Relaxed structures: Sn3Bi2

A uniaxial stress strained Sn3Bi2 along [111]. Positive strain is tensile. The atoms and the rest of the lattice relaxed, so that the only stress is the imposed one.

Sn3Bi2 (Pn-3m), +1.5% uniaxial strain along [111], relaxed in PBE (Quantum ESPRESSO):
{"group": "R-3m", "cell": {"a": 10.272, "c": 12.871}, "sites": [["Bi", "3b", 0, 0, 0.5], ["Bi", "9d", 0, 0.5, 0.5], ["Sn", "18h", 0.0007, 0.5003, 0.7461]]}

Sn3Bi2 (Pn-3m), +3% uniaxial strain along [111], relaxed in PBE (Quantum ESPRESSO):
{"group": "R-3m", "cell": {"a": 10.201, "c": 13.062}, "sites": [["Bi", "3b", 0, 0, 0.5], ["Bi", "9d", 0, 0.5, 0.5], ["Sn", "18h", 0.0015, 0.5007, 0.7431]]}

Sn3Bi2 (Pn-3m), +4.5% uniaxial strain along [111], relaxed in PBE (Quantum ESPRESSO):
{"group": "R-3m", "cell": {"a": 10.125, "c": 13.252}, "sites": [["Bi", "3b", 0, 0, 0.5], ["Bi", "9d", 0, 0.5, 0.5], ["Sn", "18h", 0.0018, 0.5009, 0.7402]]}

Sn3Bi2 (Pn-3m), +4.5% uniaxial strain along [111], other dimensions held, relaxed in PBE (Quantum ESPRESSO):
{"group": "R-3m", "cell": {"a": 10.354, "c": 13.252}, "sites": [["Bi", "3b", 0, 0, 0.5], ["Bi", "9d", 0, 0.5, 0.5], ["Sn", "18h", 0.0018, 0.5009, 0.7432]]}
